Relaxed structures: PdCo2Ni

Biaxial strain was applied to PdCo2Ni in the (100) plane. Positive strain is tensile. Indices refer to the conventional cell of the ordered crystal (P21/m). On the tetragonal axes of the simpler crystal in which Ni and Pd aren't told apart, (100) is of the type {100}. The atoms and the rest of the lattice relaxed, so that the only stress is the imposed one.

PdCo2Ni (P21/m), -1% biaxial strain in the (100) plane, spin-polarized, relaxed in PBEsol (VASP):
{"group": "P2_1/m", "cell": {"a": 5.137, "b": 2.543, "c": 6.992, "beta": 90.46}, "sites": [["Co", "2e", 0.1076, 0.25, 0.3831], ["Co", "2e", 0.362, 0.75, 0.6094], ["Ni", "2e", 0.1256, 0.25, 0.865], ["Pd", "2e", 0.3692, 0.75, 0.1378]]}

PdCo2Ni (P21/m), +1% biaxial strain in the (100) plane, spin-polarized, relaxed in PBEsol (VASP):
{"group": "P2_1/m", "cell": {"a": 5.055, "b": 2.595, "c": 7.134, "beta": 90.59}, "sites": [["Co", "2e", 0.1111, 0.25, 0.3845], ["Co", "2e", 0.3654, 0.75, 0.6104], ["Ni", "2e", 0.1268, 0.25, 0.8627], ["Pd", "2e", 0.3679, 0.75, 0.1364]]}

PdCo2Ni (P21/m), +2% biaxial strain in the (100) plane, spin-polarized, relaxed in PBEsol (VASP):
{"group": "P2_1/m", "cell": {"a": 5.022, "b": 2.62, "c": 7.204, "beta": 90.65}, "sites": [["Co", "2e", 0.1125, 0.25, 0.3851], ["Co", "2e", 0.3668, 0.75, 0.6108], ["Ni", "2e", 0.1277, 0.25, 0.8615], ["Pd", "2e", 0.3673, 0.75, 0.1358]]}

PdCo2Ni (P21/m), +2% biaxial strain in the (100) plane, other dimensions held, spin-polarized, relaxed in PBEsol (VASP):
{"group": "P2_1/m", "cell": {"a": 5.093, "b": 2.62, "c": 7.204, "beta": 90.54}, "sites": [["Co", "2e", 0.1108, 0.25, 0.3847], ["Co", "2e", 0.365, 0.75, 0.6102], ["Ni", "2e", 0.1272, 0.25, 0.8621], ["Pd", "2e", 0.3678, 0.75, 0.1365]]}
